Ta2PtCu (P4/mmm)

This crystal was modelled from Zr2PtCu (P4/mmm; itself made from CuZr by substitution) by replacing Zr by Ta.

The DFT code relaxed the cell in PBE, with the DFT code's soft PAW datasets, plane waves to 420 eV, Gaussian smearing of 0.1 eV. A copy was also relaxed with the machine-learned potential SevenNet-l3i5.

Computing times, on virtual CPUs of a shared Intel Xeon (Granite Rapids) server
Method | k-points | One run
PBE | 10×10×5 | 17 s on 1 CPU
r2SCAN+SOC | 10×10×5 | 3.9 min on 1 CPU
SevenNet-l3i5 | n/a | under 1 s on 1 CPU
One run is the wall time to compute the 4-atom cell from scratch, at fixed geometry with those k-points, plus any analysis of its bands, orbitals and charges, which differs between methods.

A machine-learned potential finds that this structure, once disturbed, distorts and gains at least 142 meV per atom. The density of states is a broadened average over interpolated bands, and can be 20% or more from the value at the Fermi level itself. The Fermi velocity is from interpolated bands, which at times puts it 10 to 20% too low.

The crystal is tetragonal (P4/mmm). Its primitive cell in extended XYZ format, in Å:
4
Lattice="3.4109 0 0 0 3.4109 0 0 0 5.564" pbc="T T T"
Cu 0 0 0
Ta 1.705 1.705 1.367
Ta 1.705 1.705 4.197
Pt 0 0 2.782

Property | Method and value
Formation energy (eV/atom) | PBE gives −0.118, SevenNet-l3i5 gives −0.195
Volume per atom (Å³) | PBE gives 16.18, SevenNet-l3i5 gives 16.15
Bulk modulus (GPa) | SevenNet-l3i5 gives 189
Density of states at E_F (states/eV per atom) | PBE gives 0.91
Highest phonon at Γ (cm⁻¹) | PBE gives 179, SevenNet-l3i5 gives 182
Mean Fermi velocity (10⁵ m/s) | PBE gives 3.7

It has no band gap in PBE. With 14×14×7 k-points in place of 10×10×5, PBE gives a mean Fermi velocity of 4.1 × 10⁵ m/s.

At 0 K, PBE finds no imaginary vibration at the zone centre, though SevenNet-l3i5 finds it unstable, with imaginary vibration in a supercell of 16 atoms (down to 52i cm⁻¹).